Relaxed structures: Al6BAs7

In Al6BAs7, every Al atom was replaced by Ga or In. Each began in the structure of Al6BAs7, and the atoms and the lattice relaxed within its symmetry.

Al6BAs7 (R3m), relaxed in N12 (VASP):
{"group": "R3m", "cell": {"a": 3.897, "c": 67.252}, "sites": [["Al", "3a", 0, 0, 0.1433], ["Al", "3a", 0, 0, 0.428], ["Al", "3a", 0, 0, 0.5743], ["Al", "3a", 0, 0, 0.7126], ["Al", "3a", 0, 0, 0.8587], ["Al", "3a", 0, 0, 0.9972], ["As", "3a", 0, 0, 0.1072], ["As", "3a", 0, 0, 0.2539], ["As", "3a", 0, 0, 0.3919], ["As", "3a", 0, 0, 0.5382], ["As", "3a", 0, 0, 0.6765], ["As", "3a", 0, 0, 0.8227], ["As", "3a", 0, 0, 0.9608], ["B", "3a", 0, 0, 0.2847]]}

Al6BAs7 (R3m), relaxed in r2SCAN+D3(BJ)-ATM (our DFT code):
{"group": "R3m", "cell": {"a": 3.921, "c": 67.575}, "sites": [["Al", "3a", 0, 0, 0.1435], ["Al", "3a", 0, 0, 0.428], ["Al", "3a", 0, 0, 0.5744], ["Al", "3a", 0, 0, 0.7125], ["Al", "3a", 0, 0, 0.8589], ["Al", "3a", 0, 0, 0.997], ["As", "3a", 0, 0, 0.1073], ["As", "3a", 0, 0, 0.2538], ["As", "3a", 0, 0, 0.3918], ["As", "3a", 0, 0, 0.5383], ["As", "3a", 0, 0, 0.6763], ["As", "3a", 0, 0, 0.8228], ["As", "3a", 0, 0, 0.9607], ["B", "3a", 0, 0, 0.2845]]}

Al6BAs7 (R3m), relaxed in revPBE0 (our DFT code):
{"group": "R3m", "cell": {"a": 3.947, "c": 68.118}, "sites": [["Al", "3a", 0, 0, 0.003], ["Al", "3a", 0, 0, 0.141], ["Al", "3a", 0, 0, 0.2876], ["Al", "3a", 0, 0, 0.4255], ["Al", "3a", 0, 0, 0.572], ["Al", "3a", 0, 0, 0.8565], ["As", "3a", 0, 0, 0.0394], ["As", "3a", 0, 0, 0.1771], ["As", "3a", 0, 0, 0.3237], ["As", "3a", 0, 0, 0.4616], ["As", "3a", 0, 0, 0.6082], ["As", "3a", 0, 0, 0.7461], ["As", "3a", 0, 0, 0.8927], ["B", "3a", 0, 0, 0.7155]]}

Ga6BAs7 (R3m), relaxed in N12 (VASP):
{"group": "R3m", "cell": {"a": 3.914, "c": 67.267}, "sites": [["As", "3a", 0, 0, 0.1072], ["As", "3a", 0, 0, 0.2539], ["As", "3a", 0, 0, 0.3919], ["As", "3a", 0, 0, 0.5382], ["As", "3a", 0, 0, 0.6764], ["As", "3a", 0, 0, 0.8227], ["As", "3a", 0, 0, 0.9606], ["B", "3a", 0, 0, 0.2846], ["Ga", "3a", 0, 0, 0.1434], ["Ga", "3a", 0, 0, 0.428], ["Ga", "3a", 0, 0, 0.5744], ["Ga", "3a", 0, 0, 0.7126], ["Ga", "3a", 0, 0, 0.8588], ["Ga", "3a", 0, 0, 0.9971]]}

Ga6BAs7 (R3m), relaxed in revPBE0 (our DFT code):
{"group": "R3m", "cell": {"a": 3.949, "c": 67.981}, "sites": [["As", "3a", 0, 0, 0.0395], ["As", "3a", 0, 0, 0.1771], ["As", "3a", 0, 0, 0.3238], ["As", "3a", 0, 0, 0.4616], ["As", "3a", 0, 0, 0.6082], ["As", "3a", 0, 0, 0.746], ["As", "3a", 0, 0, 0.8927], ["B", "3a", 0, 0, 0.7156], ["Ga", "3a", 0, 0, 0.0031], ["Ga", "3a", 0, 0, 0.1409], ["Ga", "3a", 0, 0, 0.2876], ["Ga", "3a", 0, 0, 0.4254], ["Ga", "3a", 0, 0, 0.572], ["Ga", "3a", 0, 0, 0.8565]]}

Ga6BAs7 (R3m), relaxed in HSE06 (our DFT code):
{"group": "R3m", "cell": {"a": 3.934, "c": 67.705}, "sites": [["As", "3a", 0, 0, 0.0395], ["As", "3a", 0, 0, 0.1771], ["As", "3a", 0, 0, 0.3238], ["As", "3a", 0, 0, 0.4616], ["As", "3a", 0, 0, 0.6083], ["As", "3a", 0, 0, 0.746], ["As", "3a", 0, 0, 0.8927], ["B", "3a", 0, 0, 0.7155], ["Ga", "3a", 0, 0, 0.0031], ["Ga", "3a", 0, 0, 0.1409], ["Ga", "3a", 0, 0, 0.2876], ["Ga", "3a", 0, 0, 0.4254], ["Ga", "3a", 0, 0, 0.572], ["Ga", "3a", 0, 0, 0.8565]]}

In6BAs7 (R3m), unstable to distortion according to a learned potential, relaxed in N12 (VASP):
{"group": "R3m", "cell": {"a": 4.186, "c": 72.075}, "sites": [["As", "3a", 0, 0, 0.0411], ["As", "3a", 0, 0, 0.1765], ["As", "3a", 0, 0, 0.3247], ["As", "3a", 0, 0, 0.4604], ["As", "3a", 0, 0, 0.6086], ["As", "3a", 0, 0, 0.7443], ["As", "3a", 0, 0, 0.8925], ["B", "3a", 0, 0, 0.716], ["In", "3a", 0, 0, 0.0046], ["In", "3a", 0, 0, 0.1402], ["In", "3a", 0, 0, 0.2885], ["In", "3a", 0, 0, 0.4241], ["In", "3a", 0, 0, 0.5723], ["In", "3a", 0, 0, 0.8562]]}

In6BAs7 (R3m), unstable to distortion according to a learned potential, relaxed in r2SCAN+D3(BJ)-ATM (our DFT code):
{"group": "R3m", "cell": {"a": 4.195, "c": 72.24}, "sites": [["As", "3a", 0, 0, 0.1075], ["As", "3a", 0, 0, 0.2556], ["As", "3a", 0, 0, 0.3914], ["As", "3a", 0, 0, 0.5396], ["As", "3a", 0, 0, 0.6754], ["As", "3a", 0, 0, 0.8235], ["As", "3a", 0, 0, 0.959], ["B", "3a", 0, 0, 0.284], ["In", "3a", 0, 0, 0.1437], ["In", "3a", 0, 0, 0.4277], ["In", "3a", 0, 0, 0.5758], ["In", "3a", 0, 0, 0.7115], ["In", "3a", 0, 0, 0.8598], ["In", "3a", 0, 0, 0.9954]]}

In6BAs7 (R3m), unstable to distortion according to a learned potential, relaxed in HSE06 (our DFT code):
{"group": "R3m", "cell": {"a": 4.208, "c": 72.47}, "sites": [["As", "3a", 0, 0, 0.1075], ["As", "3a", 0, 0, 0.2557], ["As", "3a", 0, 0, 0.3914], ["As", "3a", 0, 0, 0.5396], ["As", "3a", 0, 0, 0.6753], ["As", "3a", 0, 0, 0.8235], ["As", "3a", 0, 0, 0.959], ["B", "3a", 0, 0, 0.2839], ["In", "3a", 0, 0, 0.1437], ["In", "3a", 0, 0, 0.4277], ["In", "3a", 0, 0, 0.5759], ["In", "3a", 0, 0, 0.7116], ["In", "3a", 0, 0, 0.8598], ["In", "3a", 0, 0, 0.9954]]}

Ga6BAs7 (R3m), held on the lattice of Al6BAs7, relaxed in PBEsol (our DFT code):
{"group": "R3m", "cell": {"a": 3.927, "c": 67.807}, "sites": [["As", "3a", 0, 0, 0.1073], ["As", "3a", 0, 0, 0.2541], ["As", "3a", 0, 0, 0.3917], ["As", "3a", 0, 0, 0.5385], ["As", "3a", 0, 0, 0.6761], ["As", "3a", 0, 0, 0.8229], ["As", "3a", 0, 0, 0.9604], ["B", "3a", 0, 0, 0.2846], ["Ga", "3a", 0, 0, 0.1435], ["Ga", "3a", 0, 0, 0.4279], ["Ga", "3a", 0, 0, 0.5747], ["Ga", "3a", 0, 0, 0.7123], ["Ga", "3a", 0, 0, 0.8591], ["Ga", "3a", 0, 0, 0.9967]]}

Ga6BAs7 (R3m), held on the lattice of Al6BAs7, relaxed in N12 (VASP):
{"group": "R3m", "cell": {"a": 3.897, "c": 67.252}, "sites": [["As", "3a", 0, 0, 0.0394], ["As", "3a", 0, 0, 0.1773], ["As", "3a", 0, 0, 0.3236], ["As", "3a", 0, 0, 0.4617], ["As", "3a", 0, 0, 0.6081], ["As", "3a", 0, 0, 0.746], ["As", "3a", 0, 0, 0.8927], ["B", "3a", 0, 0, 0.7154], ["Ga", "3a", 0, 0, 0.0029], ["Ga", "3a", 0, 0, 0.1412], ["Ga", "3a", 0, 0, 0.2874], ["Ga", "3a", 0, 0, 0.4256], ["Ga", "3a", 0, 0, 0.572], ["Ga", "3a", 0, 0, 0.8567]]}

Ga6BAs7 (R3m), held on the lattice of Al6BAs7, relaxed in revPBE0 (our DFT code):
{"group": "R3m", "cell": {"a": 3.947, "c": 68.119}, "sites": [["As", "3a", 0, 0, 0.1073], ["As", "3a", 0, 0, 0.254], ["As", "3a", 0, 0, 0.3918], ["As", "3a", 0, 0, 0.5385], ["As", "3a", 0, 0, 0.6762], ["As", "3a", 0, 0, 0.8229], ["As", "3a", 0, 0, 0.9605], ["B", "3a", 0, 0, 0.2844], ["Ga", "3a", 0, 0, 0.1435], ["Ga", "3a", 0, 0, 0.428], ["Ga", "3a", 0, 0, 0.5746], ["Ga", "3a", 0, 0, 0.7124], ["Ga", "3a", 0, 0, 0.8591], ["Ga", "3a", 0, 0, 0.9969]]}

Ga6BAs7 (R3m), held on the lattice of Al6BAs7, relaxed in HSE06 (our DFT code):
{"group": "R3m", "cell": {"a": 3.934, "c": 67.878}, "sites": [["As", "3a", 0, 0, 0.0395], ["As", "3a", 0, 0, 0.1771], ["As", "3a", 0, 0, 0.3238], ["As", "3a", 0, 0, 0.4615], ["As", "3a", 0, 0, 0.6082], ["As", "3a", 0, 0, 0.746], ["As", "3a", 0, 0, 0.8927], ["B", "3a", 0, 0, 0.7156], ["Ga", "3a", 0, 0, 0.0032], ["Ga", "3a", 0, 0, 0.1409], ["Ga", "3a", 0, 0, 0.2876], ["Ga", "3a", 0, 0, 0.4254], ["Ga", "3a", 0, 0, 0.572], ["Ga", "3a", 0, 0, 0.8565]]}
